Computed properties of AlGa3PAs2Sb (Cm)

AlGa3PAs2Sb was modelled from In4PAs2Sb (Cm; itself made from InAs by substitution) by replacing In by Ga, then replacing 25% of the Ga by Al in an ordered pattern.

How was it computed?
Structure relaxed by PBEsol in a DFT program. Also run on that structure: the hybrid HSEsol. Relaxed separately: the machine-learned potential MACE-MPA-0.

Computing times, on virtual CPUs of a shared Intel Xeon (Granite Rapids) server
Method | k-points | One run
PBEsol | 6×6×4 | 1.9 min on 2 CPUs
HSEsol | 4×4×2 | 4.3 min on 6 CPUs
MACE-MPA-0 | n/a | under 1 s on 1 CPU
One run is the wall time to compute the 8-atom cell from scratch, at fixed geometry with those k-points, plus any analysis of its bands, orbitals and charges, which differs between methods.

The formation energy's elemental references include orthorhombic P.

What does the calculation predict?
Band gap (eV): PBEsol gives 0.39, HSEsol gives 1.14
Formation energy (eV/atom): PBEsol gives −0.286, MACE-MPA-0 gives −0.329
Volume per atom (Å³): PBEsol gives 23.42, MACE-MPA-0 gives 24.19
Bulk modulus (GPa): PBEsol gives 68, MACE-MPA-0 gives 63
Harmonic-mean electron mass (m_e): PBEsol gives 0.080
Harmonic-mean hole mass (m_e): PBEsol gives 0.11
Shear modulus (GPa): PBEsol gives 40, MACE-MPA-0 gives 31

In PBEsol the gap is direct; the valence edge is mainly Sb p and As p.

What is known of its stability?
At 0 K, PBEsol finds no imaginary vibration at the zone centre. Its PBEsol energy of mixing from Ga4PAs2Sb and Al4PAs2Sb in the Cm structure is −6 meV/atom.

Where are the atoms?
The crystal is monoclinic (Cm). Its primitive cell in extended XYZ format, in Å:
8
Lattice="6.7064 -2.025 -0.0024 6.7064 2.025 -0.0024 -1.2218 0 6.8976" pbc="T T T"
P 12.177 0 6.852
As 6.118 0 3.472
As 2.444 0 5.205
Al 0.002 0 4.783
Ga 7.168 0 1.207
Ga 9.863 0 6.384
Ga 3.693 0 3.138
Sb 9.738 0 1.702

Al has 3 As at 2.48 and 1 P at 2.42 Å.